Crystal record: RbPrV4P4 (P4/mmm)

The starting structure is that of RbCaFe4As4 (P4/mmm), with Ca replaced by Pr, Fe replaced by V, and As replaced by P.

Method
VASP relaxed the atoms and the lattice in PBE, with PBE PAW potentials (P, V_pv, Rb_sv, Pr_3), a 520 eV cutoff, Gaussian smearing of 0.1 eV and 7×7×2 k-points along the computed cell's own vectors. The spins are collinear and spin–orbit coupling is left out, so no moment has an orbital part. An atom's moment is the part within a sphere round it, so the atoms' moments needn't add up to the cell's.

Computing times, on virtual CPUs of a shared Intel Xeon server
Method | k-points | Work | Runs | Total CPU time
PBE (VASP) | 7×7×2 | 1 cell of 10 atoms, relaxed | 6 | 81 min
A total includes any relaxation, mostly from another method's geometry, and further runs for band edges, spin states, other properties or references, whose cells and meshes can differ.

The 4f electrons of Pr are frozen in the core, as in Pr³⁺, so no computed moment includes theirs. By Hund's rules the free ion has 3.2 μB, from spin and orbit together, and a crystal's field can lower that. The PBE formation energy is against the pure elements, each relaxed by the same method, and has no fitted corrections. In a test on known compounds, such values lay typically 0.05 eV per atom from measured enthalpies, and over 0.18 in one case of ten. It doesn't show whether the crystal is stable against other compounds.

Structure
The crystal is tetragonal, P4/mmm (No. 123), with a = 3.842 Å, c = 13.152 Å. These and the sites are of the conventional cell, and the computed one has 10 atoms.

Element | Site | Position | Spin moment in PBE, without the 4f electrons of Pr (μB)
P | 2g | 0, 0, 0.3300 | 0.00
P | 2h | 1/2, 1/2, 0.1144 | 0.00
V | 4i | 0, 1/2, 0.2218 | 0.00
Rb | 1d | 1/2, 1/2, 1/2 | 0.00
Pr | 1a | 0, 0, 0 | 0.00

Results
Property | Method and value
Net spin moment of the 10-atom cell, without the 4f electrons of Pr | PBE gives 0.00 μB
Formation energy | PBE gives −0.766 eV/atom
Volume | PBE gives 19.42 Å³ per atom

In PBE the state given has no atom with a moment of 0.1 μB or more, and no gap or one of under 0.1 eV. Its spins started with sizes of 2.5 μB on V. The crystal was first relaxed from a start with parallel spins, and two other patterns of signs were then tried at that geometry. Both ended with much the same moments as the first. An order that wasn't tried may lie lower. The relaxation kept the symmetry of the atoms and their starting spins. Any distortions of under 0.02 Å were then averaged out.